Relaxed structures: MnNi2Zn

One point defect at a time was put into MnNi2Zn: Ni-on-Mn antisite; Ni vacancy; Zn vacancy. The perfect cell has 32 atoms. Its lattice was held, and the atoms relaxed.

A neutral Ni-on-Mn antisite in MnNi2Zn (Fm-3m), 32-atom cell, spin-polarized, relaxed in r2SCAN:
{"group": "Fm-3m", "cell": {"a": 11.502}, "sites": [["Mn", "4b", 0, 0, 0.5], ["Mn", "24d", 0, 0.25, 0.25], ["Ni", "4a", 0, 0, 0], ["Ni", "32f", 0.1231, 0.1231, 0.1231], ["Ni", "32f", 0.1248, 0.1248, 0.3752], ["Zn", "8c", 0.25, 0.25, 0.25], ["Zn", "24e", 0, 0, 0.2495]]}

A neutral Ni-on-Mn antisite in MnNi2Zn (Fm-3m), 32-atom cell, spin-polarized, relaxed in PBEsol:
{"group": "Fm-3m", "cell": {"a": 11.376}, "sites": [["Mn", "4b", 0, 0, 0.5], ["Mn", "24d", 0, 0.25, 0.25], ["Ni", "4a", 0, 0, 0], ["Ni", "32f", 0.1239, 0.1239, 0.1239], ["Ni", "32f", 0.1247, 0.1247, 0.3753], ["Zn", "8c", 0.25, 0.25, 0.25], ["Zn", "24e", 0, 0, 0.2492]]}

A neutral Ni-on-Mn antisite in MnNi2Zn (Fm-3m), 32-atom cell, spin-polarized, relaxed in r2SCAN+rVV10:
{"group": "Fm-3m", "cell": {"a": 11.458}, "sites": [["Mn", "4b", 0, 0, 0.5], ["Mn", "24d", 0, 0.25, 0.25], ["Ni", "4a", 0, 0, 0], ["Ni", "32f", 0.1231, 0.1231, 0.1231], ["Ni", "32f", 0.1248, 0.1248, 0.3752], ["Zn", "8c", 0.25, 0.25, 0.25], ["Zn", "24e", 0, 0, 0.2495]]}

A neutral Ni vacancy in MnNi2Zn (Fm-3m), 32-atom cell, spin-polarized, relaxed in r2SCAN:
{"group": "F-43m", "cell": {"a": 11.502}, "sites": [["Mn", "16e", 0.1199, 0.1199, 0.1199], ["Mn", "16e", 0.1254, 0.1254, 0.6254], ["Ni", "4b", 0, 0, 0.5], ["Ni", "4c", 0.25, 0.25, 0.25], ["Ni", "4d", 0.25, 0.25, 0.75], ["Ni", "24f", 0, 0, 0.2545], ["Ni", "24g", 0.0002, 0.25, 0.75], ["Zn", "16e", 0.1218, 0.1218, 0.8782], ["Zn", "16e", 0.1255, 0.1255, 0.3745]]}

A neutral Ni vacancy in MnNi2Zn (Fm-3m), 32-atom cell, spin-polarized, relaxed in PBEsol:
{"group": "F-43m", "cell": {"a": 11.376}, "sites": [["Mn", "16e", 0.1204, 0.1204, 0.1204], ["Mn", "16e", 0.1253, 0.1253, 0.6253], ["Ni", "4b", 0, 0, 0.5], ["Ni", "4c", 0.25, 0.25, 0.25], ["Ni", "4d", 0.25, 0.25, 0.75], ["Ni", "24f", 0, 0, 0.2546], ["Ni", "24g", 0.0011, 0.25, 0.75], ["Zn", "16e", 0.1204, 0.1204, 0.8796], ["Zn", "16e", 0.1257, 0.1257, 0.3743]]}

A neutral Ni vacancy in MnNi2Zn (Fm-3m), 32-atom cell, spin-polarized, relaxed in r2SCAN+rVV10:
{"group": "F-43m", "cell": {"a": 11.458}, "sites": [["Mn", "16e", 0.1197, 0.1197, 0.1197], ["Mn", "16e", 0.1254, 0.1254, 0.6254], ["Ni", "4b", 0, 0, 0.5], ["Ni", "4c", 0.25, 0.25, 0.25], ["Ni", "4d", 0.25, 0.25, 0.75], ["Ni", "24f", 0, 0, 0.2546], ["Ni", "24g", 0.0002, 0.25, 0.75], ["Zn", "16e", 0.1217, 0.1217, 0.8783], ["Zn", "16e", 0.1255, 0.3745, 0.1255]]}

A neutral Zn vacancy in MnNi2Zn (Fm-3m), 32-atom cell, spin-polarized, relaxed in r2SCAN:
{"group": "Fm-3m", "cell": {"a": 11.502}, "sites": [["Mn", "8c", 0.25, 0.25, 0.25], ["Mn", "24e", 0, 0, 0.2504], ["Ni", "32f", 0.1217, 0.1217, 0.3783], ["Ni", "32f", 0.1248, 0.1248, 0.1248], ["Zn", "4a", 0, 0, 0], ["Zn", "24d", 0, 0.25, 0.25]]}

A neutral Zn vacancy in MnNi2Zn (Fm-3m), 32-atom cell, spin-polarized, relaxed in PBEsol:
{"group": "Fm-3m", "cell": {"a": 11.376}, "sites": [["Mn", "8c", 0.25, 0.25, 0.25], ["Mn", "24e", 0, 0, 0.2496], ["Ni", "32f", 0.12, 0.12, 0.38], ["Ni", "32f", 0.1248, 0.1248, 0.1248], ["Zn", "4a", 0, 0, 0], ["Zn", "24d", 0, 0.25, 0.25]]}

A neutral Zn vacancy in MnNi2Zn (Fm-3m), 32-atom cell, spin-polarized, relaxed in r2SCAN+rVV10:
{"group": "Fm-3m", "cell": {"a": 11.458}, "sites": [["Mn", "8c", 0.25, 0.25, 0.25], ["Mn", "24e", 0, 0, 0.2503], ["Ni", "32f", 0.1215, 0.1215, 0.3785], ["Ni", "32f", 0.1248, 0.1248, 0.1248], ["Zn", "4a", 0, 0, 0], ["Zn", "24d", 0, 0.25, 0.25]]}
